Relaxed structures: C14H12O8S4

A uniaxial stress strained C14H12O8S4 along [100]. Positive strain is tensile. The atoms and the rest of the lattice relaxed, so that the only stress is the imposed one.

C14H12O8S4 (P-1), +1.2% uniaxial strain along [100], relaxed in r2SCAN+D3(BJ):
{"group": "P-1", "cell": {"a": 6.94, "b": 7.711, "c": 8.361, "alpha": 103.06, "beta": 98.24, "gamma": 100.41}, "sites": [["C", "2i", 0.0786, 0.545, 0.9754], ["C", "2i", 0.0797, 0.0966, 0.7678], ["C", "2i", 0.3207, 0.6752, 0.8031], ["C", "2i", 0.3409, 0.2454, 0.4832], ["C", "2i", 0.3645, 0.1749, 0.9821], ["C", "2i", 0.3891, 0.7201, 0.6547], ["C", "2i", 0.4305, 0.7099, 0.9587], ["H", "2i", 0.01, 0.9169, 0.1376], ["H", "2i", 0.0145, 0.1654, 0.6809], ["H", "2i", 0.0969, 0.9631, 0.7017], ["H", "2i", 0.1894, 0.2656, 0.463], ["H", "2i", 0.342, 0.102, 0.4719], ["H", "2i", 0.4234, 0.3273, 0.6054], ["O", "2i", 0.2758, 0.2104, 0.8439], ["O", "2i", 0.2848, 0.7689, 0.5514], ["O", "2i", 0.2914, 0.0592, 0.0453], ["O", "2i", 0.4284, 0.306, 0.3538], ["S", "2i", 0.0688, 0.5732, 0.7717], ["S", "2i", 0.3101, 0.6422, 0.11]]}

C14H12O8S4 (P-1), +1.2% uniaxial strain along [100], relaxed in rVV10:
{"group": "P-1", "cell": {"a": 6.949, "b": 7.667, "c": 8.369, "alpha": 102.25, "beta": 99.34, "gamma": 100.1}, "sites": [["C", "2i", 0.0721, 0.0941, 0.7632], ["C", "2i", 0.0782, 0.5452, 0.975], ["C", "2i", 0.319, 0.6765, 0.8009], ["C", "2i", 0.3418, 0.2433, 0.4854], ["C", "2i", 0.3622, 0.1735, 0.9828], ["C", "2i", 0.3856, 0.7222, 0.6519], ["C", "2i", 0.4317, 0.7114, 0.9577], ["H", "2i", 0.0061, 0.1645, 0.6747], ["H", "2i", 0.0175, 0.92, 0.1424], ["H", "2i", 0.0898, 0.9598, 0.698], ["H", "2i", 0.1888, 0.2636, 0.4621], ["H", "2i", 0.3434, 0.0985, 0.4751], ["H", "2i", 0.4243, 0.3255, 0.6086], ["O", "2i", 0.271, 0.2091, 0.8411], ["O", "2i", 0.2797, 0.7738, 0.5468], ["O", "2i", 0.2887, 0.0571, 0.0479], ["O", "2i", 0.4303, 0.3062, 0.3556], ["S", "2i", 0.0649, 0.5733, 0.7686], ["S", "2i", 0.3132, 0.6431, 0.111]]}

C14H12O8S4 (P-1), +2.4% uniaxial strain along [100], relaxed in r2SCAN+D3(BJ):
{"group": "P-1", "cell": {"a": 7.023, "b": 7.69, "c": 8.351, "alpha": 103.03, "beta": 98.26, "gamma": 101.24}, "sites": [["C", "2i", 0.0789, 0.5446, 0.9755], ["C", "2i", 0.0813, 0.0964, 0.7677], ["C", "2i", 0.3212, 0.6749, 0.8037], ["C", "2i", 0.3424, 0.2443, 0.4821], ["C", "2i", 0.3651, 0.1751, 0.9812], ["C", "2i", 0.3899, 0.7209, 0.6557], ["C", "2i", 0.4302, 0.7094, 0.9595], ["H", "2i", 0.0077, 0.9156, 0.1374], ["H", "2i", 0.0181, 0.1644, 0.6797], ["H", "2i", 0.096, 0.9615, 0.703], ["H", "2i", 0.1929, 0.2643, 0.4616], ["H", "2i", 0.3413, 0.1001, 0.4705], ["H", "2i", 0.4249, 0.3267, 0.6047], ["O", "2i", 0.277, 0.2113, 0.8435], ["O", "2i", 0.288, 0.7709, 0.5529], ["O", "2i", 0.2914, 0.0584, 0.044], ["O", "2i", 0.4303, 0.3056, 0.353], ["S", "2i", 0.0705, 0.5726, 0.7716], ["S", "2i", 0.3094, 0.6416, 0.1107]]}

C14H12O8S4 (P-1), +2.4% uniaxial strain along [100], relaxed in rVV10:
{"group": "P-1", "cell": {"a": 7.032, "b": 7.634, "c": 8.361, "alpha": 101.94, "beta": 99.46, "gamma": 100.92}, "sites": [["C", "2i", 0.074, 0.0938, 0.763], ["C", "2i", 0.0786, 0.5448, 0.9752], ["C", "2i", 0.3194, 0.6765, 0.8011], ["C", "2i", 0.3433, 0.2422, 0.4844], ["C", "2i", 0.3627, 0.1735, 0.9825], ["C", "2i", 0.3862, 0.723, 0.6522], ["C", "2i", 0.4313, 0.711, 0.9583], ["H", "2i", 0.0095, 0.1639, 0.6735], ["H", "2i", 0.0149, 0.9199, 0.1425], ["H", "2i", 0.0898, 0.9585, 0.6987], ["H", "2i", 0.1923, 0.2624, 0.4602], ["H", "2i", 0.3431, 0.0966, 0.4744], ["H", "2i", 0.4254, 0.3253, 0.6078], ["O", "2i", 0.2725, 0.21, 0.8408], ["O", "2i", 0.2825, 0.7753, 0.5469], ["O", "2i", 0.2885, 0.0561, 0.0476], ["O", "2i", 0.4324, 0.3058, 0.3549], ["S", "2i", 0.0665, 0.5729, 0.7683], ["S", "2i", 0.3129, 0.6427, 0.1115]]}

C14H12O8S4 (P-1), +3.6% uniaxial strain along [100], relaxed in r2SCAN+D3(BJ):
{"group": "P-1", "cell": {"a": 7.105, "b": 7.666, "c": 8.345, "alpha": 102.99, "beta": 98.28, "gamma": 102.09}, "sites": [["C", "2i", 0.0792, 0.5443, 0.9756], ["C", "2i", 0.0828, 0.0962, 0.767], ["C", "2i", 0.3218, 0.6751, 0.8045], ["C", "2i", 0.3443, 0.2431, 0.4811], ["C", "2i", 0.3654, 0.175, 0.98], ["C", "2i", 0.3907, 0.722, 0.6567], ["C", "2i", 0.43, 0.7092, 0.9606], ["H", "2i", 0.0053, 0.9152, 0.1379], ["H", "2i", 0.0216, 0.1641, 0.6786], ["H", "2i", 0.0953, 0.9601, 0.7027], ["H", "2i", 0.1967, 0.2631, 0.4601], ["H", "2i", 0.341, 0.098, 0.4692], ["H", "2i", 0.4267, 0.3262, 0.6041], ["O", "2i", 0.2783, 0.2123, 0.8428], ["O", "2i", 0.2908, 0.0572, 0.0422], ["O", "2i", 0.2912, 0.7732, 0.5544], ["O", "2i", 0.4323, 0.3052, 0.3523], ["S", "2i", 0.0722, 0.5727, 0.7717], ["S", "2i", 0.3089, 0.6411, 0.1114]]}

C14H12O8S4 (P-1), +3.6% uniaxial strain along [100], other dimensions held, relaxed in r2SCAN+D3(BJ):
{"group": "P-1", "cell": {"a": 7.106, "b": 7.763, "c": 8.385, "alpha": 102.93, "beta": 98.6, "gamma": 99.95}, "sites": [["C", "2i", 0.0773, 0.5436, 0.9756], ["C", "2i", 0.0943, 0.1027, 0.7742], ["C", "2i", 0.3146, 0.6712, 0.8041], ["C", "2i", 0.3514, 0.2454, 0.4761], ["C", "2i", 0.3779, 0.1796, 0.9829], ["C", "2i", 0.382, 0.717, 0.6567], ["C", "2i", 0.4216, 0.7069, 0.9599], ["H", "2i", 0.0092, 0.0964, 0.8711], ["H", "2i", 0.0298, 0.168, 0.6847], ["H", "2i", 0.1076, 0.9674, 0.7126], ["H", "2i", 0.2039, 0.2677, 0.4552], ["H", "2i", 0.3504, 0.1018, 0.4591], ["H", "2i", 0.4301, 0.3207, 0.6003], ["O", "2i", 0.2814, 0.7693, 0.5551], ["O", "2i", 0.2874, 0.2139, 0.8452], ["O", "2i", 0.3084, 0.0666, 0.0482], ["O", "2i", 0.4406, 0.3117, 0.3519], ["S", "2i", 0.0691, 0.5699, 0.7718], ["S", "2i", 0.3036, 0.6407, 0.1107]]}

C14H12O8S4 (P-1), +3.6% uniaxial strain along [100], other dimensions held, relaxed in rVV10:
{"group": "P-1", "cell": {"a": 7.115, "b": 7.721, "c": 8.4, "alpha": 102.18, "beta": 99.69, "gamma": 99.72}, "sites": [["C", "2i", 0.0769, 0.5442, 0.9756], ["C", "2i", 0.0857, 0.1009, 0.7681], ["C", "2i", 0.3135, 0.6737, 0.8028], ["C", "2i", 0.3513, 0.2425, 0.477], ["C", "2i", 0.3743, 0.1779, 0.9826], ["C", "2i", 0.3792, 0.7202, 0.6549], ["C", "2i", 0.4235, 0.709, 0.9597], ["H", "2i", 0.0019, 0.0896, 0.8648], ["H", "2i", 0.0192, 0.1711, 0.6805], ["H", "2i", 0.0997, 0.9664, 0.7027], ["H", "2i", 0.2024, 0.2648, 0.4524], ["H", "2i", 0.351, 0.0977, 0.4609], ["H", "2i", 0.4296, 0.3184, 0.6024], ["O", "2i", 0.2775, 0.7761, 0.5519], ["O", "2i", 0.2819, 0.213, 0.8417], ["O", "2i", 0.3039, 0.0641, 0.0493], ["O", "2i", 0.4422, 0.3115, 0.3531], ["S", "2i", 0.0654, 0.5721, 0.7696], ["S", "2i", 0.307, 0.6419, 0.1121]]}
